Relaxed structures: HfTi2N3

Films of HfTi2N3 with (001) faces were cut to different thicknesses. Each has the bulk's composition, and bare surfaces. Indices refer to the conventional cell of the ordered crystal (Immm). On the cubic axes of the simpler crystal in which Ti and Hf aren't told apart, (001) is of the type {110}. The in-plane lattice was held at the bulk's, and all atoms relaxed.

The (001) surface of HfTi2N3 (Immm), 4.6 Å film, relaxed in PBE (GPAW):
6
Lattice="4.3732 0 0 0 3.0909 0 0 0 16.1618" pbc="T T F"
N 2.187 0 6.53
Ti 0 0 6.715
N 0 1.545 8.081
Hf 2.187 1.545 8.081
Ti 0 0 9.447
N 2.187 0 9.632

The (001) surface of HfTi2N3 (Immm), 9.3 Å film, relaxed in PBE (GPAW):
12
Lattice="4.3732 0 0 0 3.0909 0 0 0 20.7873" pbc="T T F"
N 2.187 0 6.546
Ti 0 0 6.737
Hf 2.187 1.545 8.014
N 0 1.545 8.067
Ti 0 0 9.605
N 2.187 0 9.682
N 0 1.545 11.105
Ti 2.187 1.545 11.183
N 2.187 0 12.72
Hf 0 0 12.773
Ti 2.187 1.545 14.051
N 0 1.545 14.242

The (001) surface of HfTi2N3 (Immm), 13.9 Å film, relaxed in PBE (GPAW):
18
Lattice="4.3732 0 0 0 3.0909 0 0 0 25.4129" pbc="T T F"
N 2.187 0 6.559
Ti 0 0 6.747
Hf 2.187 1.545 8.02
N 0 1.545 8.06
Ti 0 0 9.629
N 2.187 0 9.694
N 0 1.545 11.123
Ti 2.187 1.545 11.187
Hf 0 0 12.706
N 2.187 0 12.706
Ti 2.187 1.545 14.226
N 0 1.545 14.29
N 2.187 0 15.719
Ti 0 0 15.784
N 0 1.545 17.353
Hf 2.187 1.545 17.393
Ti 0 0 18.666
N 2.187 0 18.854

The (001) surface of HfTi2N3 (Immm), 18.5 Å film, relaxed in PBE (GPAW):
24
Lattice="4.3732 0 0 0 3.0909 0 0 0 30.0384" pbc="T T F"
N 2.187 0 6.562
Ti 0 0 6.747
Hf 2.187 1.545 8.023
N 0 1.545 8.058
Ti 0 0 9.634
N 2.187 0 9.696
N 0 1.545 11.128
Ti 2.187 1.545 11.182
Hf 0 0 12.715
N 2.187 0 12.702
Ti 2.187 1.545 14.244
N 0 1.545 14.291
N 2.187 0 15.747
Ti 0 0 15.795
N 0 1.545 17.336
Hf 2.187 1.545 17.324
Ti 0 0 18.856
N 2.187 0 18.911
N 0 1.545 20.343
Ti 2.187 1.545 20.405
Hf 0 0 22.016
N 2.187 0 21.98
Ti 2.187 1.545 23.292
N 0 1.545 23.476
